Y2ZrO5 (Pnma)

The starting structure is that of La2TiO5 (Pnma), with La replaced by Y and Ti replaced by Zr.

How was it computed?
We optimised the atoms and lattice with plane-wave PBEsol in VASP, keeping the symmetry. For comparison we relaxed it with the machine-learned potential MACE-MPA-0.

Computing times, on virtual CPUs of a shared server
Method | k-points | One run
PBEsol (VASP) | 2×6×2 | 4.2 min on 8 CPUs
MACE-MPA-0 | n/a | under 1 s on 1 CPU
One run is the wall time to compute the 32-atom cell from scratch, at fixed geometry with those k-points, plus any analysis of its bands, orbitals and charges, which differs between methods.

Where are the atoms?
Orthorhombic, Pnma (No. 62), with a = 10.590 Å, b = 3.702 Å, c = 11.427 Å
O 4c (0.0194, 1/4, 0.1488), 4c (0.2584, 1/4, 0.2343), 4c (0.2396, 1/4, 0.8941), 4c (0.0004, 3/4, 0.3946), 4c (0.2365, 3/4, 0.0568)
Y 4c (0.1305, 3/4, 0.2287), 4c (0.3709, 1/4, 0.0614)
Zr 4c (0.3402, 1/4, 0.3932)

Y has 7 O at 2.26 to 2.38 Å; Zr has 5 O at 1.96 to 2.04 Å.

What is known of its stability?
At 0 K, MACE-MPA-0 finds no imaginary vibration in a supercell of 64 atoms.

What does the calculation predict?
Property | PBEsol | MACE-MPA-0
Band gap (eV) | 3.92 | n/a
Formation energy (eV/atom) | −3.598 | −3.604
Volume per atom (Å³) | 14.00 | 14.81
Bulk modulus (GPa) | n/a | 115
Harmonic-mean electron mass (m_e) | 0.561 | n/a

In PBEsol the gap is direct; the valence edge is mainly O p.